Computed properties of ScRuRh2B (P4/mmm)

The starting structure is a calculated one from the Alexandria database (agm001628750).

We optimised the atoms and lattice with plane-wave r2SCAN in our DFT code, keeping the symmetry. For comparison we relaxed it with PBEsol (our DFT code).

Computing times, on virtual CPUs of a shared AMD EPYC server
Method | k-points | One run
r2SCAN (our DFT code) | 10×10×10 | 43 s on 1 CPU
PBEsol (our DFT code) | 10×10×10 | 24 s on 1 CPU
revTPSS (VASP) | 10×10×10 | not given
OFR2 (VASP) | 10×10×10 | not given
HSE06 (our DFT code) | 8×8×8 | 35 s on 4 CPUs
HSE12+SOC (our DFT code) | 8×8×8 | 2.3 min on 12 CPUs
RPA@r2SCAN (VASP) | n/a | not given
One run is the wall time to compute the 5-atom cell from scratch, at fixed geometry with those k-points, plus any analysis of its bands, orbitals and charges, which differs between methods. The RPA's time for a cell covers about twenty starts of its program, on the primitive cell and several k-meshes, which count as one run.

The plasma energy is the unscreened one, from the bands' slopes on the Fermi surface, which was sampled on a fine grid of its own, and not on the k-mesh. It is not the plasmon's energy, which is shifted by transitions between bands. Among metals that have been measured, Drude fits to optical data mostly come within 10% of such values for simple and noble metals. They are up to about 40% lower for transition metals and their compounds, and lower still for strongly correlated ones. The mean over directions is a root mean square. The resistivity is only the part that phonons cause in a perfect, ordered crystal, by the Boltzmann equation with harmonic phonons and no thermal expansion. In tests, half of 74 compounds measured 1.1 to 2 times r2SCAN's value, or 1.2 to 2.1 times PBEsol's, in part from their defects. A quarter measured more, carbides often several times as much, and a few about a third less than was computed. The mean over directions is the inverse of the mean conductivity, and is near a polycrystal's value.

Method | Formation energy (eV/atom) | Volume per atom (Å³) | Resistivity from phonons at 300 K (mean over directions), in μΩ cm | Drude plasma energy (mean over directions), in eV
r2SCAN | −0.657 | 13.69 | 17.7 | 4.15
PBEsol | −0.601 | 13.47 | 16.6 | 4.18

It has no band gap in r2SCAN, and the states at the Fermi level are mainly Rh d and Ru d. It has none in HSE06 or HSE12+SOC either.

At 0 K, r2SCAN finds no imaginary vibration in a supercell of 135 atoms. The RPA's numerical error is about 5 meV per atom in a crystal with a clear gap and 15 in one without, or at times three times that, so it doesn't resolve smaller differences. In RPA@r2SCAN (VASP), at the r2SCAN geometry, this crystal's formation energy from the elements is −0.598 eV/atom.

{"space_group": "P4/mmm (No. 123)", "abc_angstrom": [4.071, 4.071, 4.13], "angles": [90, 90, 90], "sites": [["B", "1d", 0.5, 0.5, 0.5], ["Sc", "1a", 0, 0, 0], ["Ru", "1c", 0.5, 0.5, 0], ["Rh", "2e", 0, 0.5, 0.5]]}